Orthorhombic V4Mn3Ru from first principles

The starting structure is a calculated one from the Alexandria database (agm005984179).

Method
VASP relaxed the cell in r2SCAN, with PBE PAW potentials (V_sv, Mn_pv, Ru_pv), a 500 eV cutoff, Gaussian smearing of 0.1 eV. A copy was also relaxed with PBEsol (VASP), the machine-learned potential MACE-MPA-0 and MS-PBEl (VASP).

Computing times, on virtual CPUs of a shared Intel Xeon server
Method | k-points | One run
r2SCAN (VASP) | 13×9×5 | not given
r2SCAN (GPAW) | 13×9×5 | 4.8 min on 8 CPUs
PBEsol (VASP) | 13×9×5 | not given
MS-PBEl (VASP) | 13×9×5 | not given
MACE-MPA-0 | n/a | under 1 s on 1 CPU
One run is the wall time to compute the 8-atom cell from scratch, at fixed geometry with those k-points, plus any analysis of its bands, orbitals and charges, which differs between methods.

The properties listed below are for a state with no moment on Mn. The formation energy's elemental references include antiferromagnetic fcc Mn. MS-PBEl is a meta-GGA “made simple”, meant for molecules on metals. The density of states is a broadened average over interpolated bands, and can be 20% or more from the value at the Fermi level itself.

Properties
Property | r2SCAN | PBEsol | MACE-MPA-0 | MS-PBEl
Formation energy (eV/atom) | −0.191 | −0.305 | −0.293 | −0.319
Volume per atom (Å³) | 12.11 | 11.87 | 12.31 | 12.18
Bulk modulus (GPa) | n/a | n/a | 229 | n/a
Density of states at E_F (states/eV per atom) | 0.53 | 0.60 | n/a | 0.55

It has no band gap in r2SCAN, and the states at the Fermi level are mainly V d and Mn d.

Stability
At 0 K, MACE-MPA-0 finds no imaginary vibration in a supercell of 64 atoms.

Structure
data_V4Mn3Ru
_symmetry_space_group_name_H-M 'Pmmm'
_symmetry_Int_Tables_number 47
_cell_length_a 2.893
_cell_length_b 4.109
_cell_length_c 8.15
_cell_angle_alpha 90
_cell_angle_beta 90
_cell_angle_gamma 90
loop_
_atom_site_label
_atom_site_fract_x
_atom_site_fract_y
_atom_site_fract_z
V1 0 0 0
V2 0 0 0.5
V3 0 0.5 0.2388
Mn1 0.5 0.5 0
Mn2 0.5 0 0.2484
Ru1 0.5 0.5 0.5